Relaxed structures: GaTe

In GaTe, every Te atom was replaced by S or Se. Each began in the structure of GaTe, and the atoms and the lattice relaxed within its symmetry.

GaTe (C2/m), relaxed in rVV10 (our DFT code):
{"group": "C2/m", "cell": {"a": 17.415, "b": 4.196, "c": 10.563, "beta": 102.83}, "sites": [["Ga", "4i", 0.0635, 0, 0.0813], ["Ga", "4i", 0.1351, 0.5, 0.4188], ["Ga", "4i", 0.2412, 0.5, 0.2973], ["Te", "4i", 0.0375, 0, 0.3291], ["Te", "4i", 0.1567, 0.5, 0.6804], ["Te", "4i", 0.1582, 0.5, 0.0467]]}

GaS (C2/m), relaxed in LDA (GPAW):
{"group": "C2/m", "cell": {"a": 15.517, "b": 3.564, "c": 9.192, "beta": 102.11}, "sites": [["Ga", "4i", 0.0687, 0, 0.0907], ["Ga", "4i", 0.1363, 0.5, 0.4317], ["Ga", "4i", 0.2477, 0, 0.7031], ["S", "4i", 0.0443, 0, 0.3361], ["S", "4i", 0.1497, 0.5, 0.6881], ["S", "4i", 0.1615, 0.5, 0.06]]}

GaS (C2/m), relaxed in HSE06+D3(BJ) (our DFT code):
{"group": "C2/m", "cell": {"a": 15.654, "b": 3.558, "c": 9.225, "beta": 102.53}, "sites": [["Ga", "4i", 0.0691, 0, 0.0906], ["Ga", "4i", 0.1363, 0.5, 0.4311], ["Ga", "4i", 0.2478, 0, 0.7031], ["S", "4i", 0.0461, 0, 0.3348], ["S", "4i", 0.1514, 0.5, 0.686], ["S", "4i", 0.1606, 0.5, 0.0619]]}

GaSe (C2/m), held on the lattice of GaTe, relaxed in r2SCAN+D3(BJ) (our DFT code):
{"group": "C2/m", "cell": {"a": 17.597, "b": 4.089, "c": 10.544, "beta": 105.34}, "sites": [["Ga", "4i", 0.0639, 0, 0.0959], ["Ga", "4i", 0.1398, 0.5, 0.4248], ["Ga", "4i", 0.239, 0.5, 0.3046], ["Se", "4i", 0.0552, 0, 0.3343], ["Se", "4i", 0.1484, 0.5, 0.077], ["Se", "4i", 0.1715, 0.5, 0.6691]]}

GaSe (C2/m), held on the lattice of GaTe, relaxed in rVV10 (our DFT code):
{"group": "C2/m", "cell": {"a": 17.415, "b": 4.196, "c": 10.563, "beta": 102.83}, "sites": [["Ga", "4i", 0.0646, 0, 0.0951], ["Ga", "4i", 0.1364, 0.5, 0.4259], ["Ga", "4i", 0.2405, 0.5, 0.3], ["Se", "4i", 0.0501, 0, 0.3378], ["Se", "4i", 0.152, 0.5, 0.0705], ["Se", "4i", 0.1672, 0.5, 0.6739]]}

GaSe (C2/m), held on the lattice of GaTe, relaxed in LDA (GPAW):
{"group": "C2/m", "cell": {"a": 16.793, "b": 4.059, "c": 10.208, "beta": 102.53}, "sites": [["Ga", "4i", 0.0644, 0, 0.0959], ["Ga", "4i", 0.1375, 0.5, 0.428], ["Ga", "4i", 0.2423, 0.5, 0.3016], ["Se", "4i", 0.0511, 0, 0.3396], ["Se", "4i", 0.1522, 0.5, 0.0727], ["Se", "4i", 0.1653, 0.5, 0.6767]]}

GaSe (C2/m), held on the lattice of GaTe, relaxed in HSE06+D3(BJ) (our DFT code):
{"group": "C2/m", "cell": {"a": 16.953, "b": 4.047, "c": 10.239, "beta": 102.82}, "sites": [["Ga", "4i", 0.0649, 0, 0.0948], ["Ga", "4i", 0.1379, 0.5, 0.4276], ["Ga", "4i", 0.2429, 0.5, 0.3016], ["Se", "4i", 0.0518, 0, 0.3376], ["Se", "4i", 0.1528, 0.5, 0.0724], ["Se", "4i", 0.1649, 0.5, 0.6758]]}
